Relaxed structures: InGaTe2

One point defect at a time was put into InGaTe2: Ga vacancy; In-on-Te antisite (next to 3 Ga); In vacancy. The perfect cell has 32 atoms. Its lattice was held, and the atoms relaxed.

A neutral Ga vacancy in InGaTe2 (P-6m2), 32-atom cell, spin-polarized, relaxed in PBE+D3(BJ) (GPAW):
31
Lattice="8.3808 0 0 -4.1904 7.258 0 0 0 16.8974" pbc="T T T"
Ga -4.005 7.166 1.022
Ga 2.222 3.602 1.191
Ga 0.173 7.195 1.339
Te 4.682 4.584 1.814
Te 6.542 1.357 2.085
Te 2.183 1.16 2.394
Te 0.242 4.811 2.458
Te 0.029 2.489 5.546
Te 4.205 2.492 5.545
Te 2.117 6.139 5.507
Te -2.076 6.096 5.552
In 2.117 1.265 7.01
In 6.309 1.282 7.009
In 0.046 4.913 7.002
In 4.184 4.918 7.013
In 2.078 1.266 9.799
In 6.265 1.282 9.799
In 0.011 4.919 9.795
In 4.15 4.914 9.807
Te -0.011 2.493 11.263
Te 4.166 2.49 11.263
Te -2.109 6.097 11.257
Te 2.078 6.141 11.301
Te 2.005 1.159 14.416
Te 3.949 4.805 14.356
Te 6.027 1.349 14.718
Te -0.494 4.581 14.995
Ga 4.015 7.191 15.47
Ga 1.966 3.599 15.621
Ga -0.188 7.164 15.787
Ga 6.277 3.209 16.846

A neutral In-on-Te antisite (next to 3 Ga) in InGaTe2 (P-6m2), 32-atom cell, spin-polarized, relaxed in PBE+D3(BJ) (GPAW):
{"group": "P3m1", "cell": {"a": 8.381, "c": 16.897}, "sites": [["Ga", "1c", "2/3", "1/3", 0.0725], ["Ga", "1c", "2/3", "1/3", 0.9267], ["Ga", "3d", 0.164, 0.3281, 0.919], ["Ga", "3d", 0.1654, 0.3307, 0.0665], ["In", "1a", 0, 0, 0.4167], ["In", "1a", 0, 0, 0.5808], ["In", "1a", 0, 0, 0.8465], ["In", "3d", 0.5014, 0.0027, 0.4234], ["In", "3d", 0.5017, 0.0034, 0.5887], ["Te", "1a", 0, 0, 0.1426], ["Te", "1b", "1/3", "2/3", 0.3384], ["Te", "1b", "1/3", "2/3", 0.6726], ["Te", "3d", 0.0036, 0.5018, 0.1416], ["Te", "3d", 0.3243, 0.1622, 0.6754], ["Te", "3d", 0.3376, 0.1688, 0.3339], ["Te", "3d", 0.5008, 0.0016, 0.8528]]}

A neutral In vacancy in InGaTe2 (P-6m2), 32-atom cell, relaxed in PBE+D3(BJ) (GPAW):
31
Lattice="8.3808 0 0 -4.1904 7.258 0 0 0 16.8974" pbc="T T T"
Ga 4.159 7.243 1.23
Ga 2.048 3.603 1.28
Ga 6.269 3.623 1.251
Ga -0.049 7.235 1.28
Te 2.041 1.182 2.515
Te 6.258 1.204 2.467
Te -0.042 4.818 2.53
Te 4.168 4.823 2.467
Te 4.337 2.507 5.548
Te 2.21 6.118 5.52
Te 0.577 2.349 6.399
Te -1.871 6.589 6.399
In 6.387 1.284 6.981
In 4.302 4.894 6.981
In 0.255 4.989 7.264
In 1.782 1.032 8.921
In 6.152 1.097 9.748
In 4.023 4.785 9.748
In -0.015 4.833 10.006
Te 3.76 2.174 10.742
Te -0.01 2.239 11.043
Te -2.259 6.135 11.043
Te 2.096 6.052 11.413
Te 2.077 1.202 14.438
Te 6.244 1.208 14.45
Te -0.026 4.827 14.452
Te 4.165 4.809 14.45
Ga 4.166 7.247 15.65
Ga 2.065 3.612 15.694
Ga 6.264 3.62 15.685
Ga -0.033 7.246 15.694
